Crystal record: Rb3CuO2 (R-3c)

This crystal was derived from Na3AuO2 (R-3c; itself made from Na3AuS2 by substitution) by replacing Na by Rb, then replacing Au by Cu.

How was it computed?
The geometry is from PBE (VASP, 520 eV cutoff) under symmetry constraints. Single-point runs followed with local-orbital PBEsol+U (SIESTA; U = 5 eV on Cu 3d). Values from the machine-learned potential SevenNet-0 follow a separate relaxation.

Computing times, on virtual CPUs of a shared server
Method | k-points | One run
PBE (VASP) | 4×4×4 | not given
PBEsol+U (SIESTA) | 4×4×4 | 64 s on 4 CPUs
SevenNet-0 | n/a | under 1 s on 1 CPU
One run is the wall time to compute the 12-atom cell from scratch, at fixed geometry with those k-points, plus any analysis of its bands, orbitals and charges, which differs between methods.

Where are the atoms?
data_Rb3CuO2
_symmetry_space_group_name_H-M 'R-3c'
_symmetry_Int_Tables_number 167
_cell_length_a 8.22
_cell_length_b 8.22
_cell_length_c 15.103
_cell_angle_alpha 90
_cell_angle_beta 90
_cell_angle_gamma 120
loop_
_atom_site_label
_atom_site_fract_x
_atom_site_fract_y
_atom_site_fract_z
O1 0 0 0.1207
Rb1 0 0.2641 0.25
Cu1 0 0 0

What is known of its stability?
At 0 K, SevenNet-0 finds no imaginary vibration at the zone centre.

What does the calculation predict?
Band gap (eV): PBE gives 1.43, PBEsol+U gives 1.67
Formation energy (eV/atom): PBE gives −0.995, SevenNet-0 gives −1.008
Volume per atom (Å³): PBE gives 24.55, SevenNet-0 gives 24.44
Bulk modulus (GPa): SevenNet-0 gives 23
Harmonic-mean electron mass (m_e): PBE gives 0.665

In PBE the gap is direct; the valence edge is mainly Cu d and O p; the conduction edge is mainly Cu d and Rb s.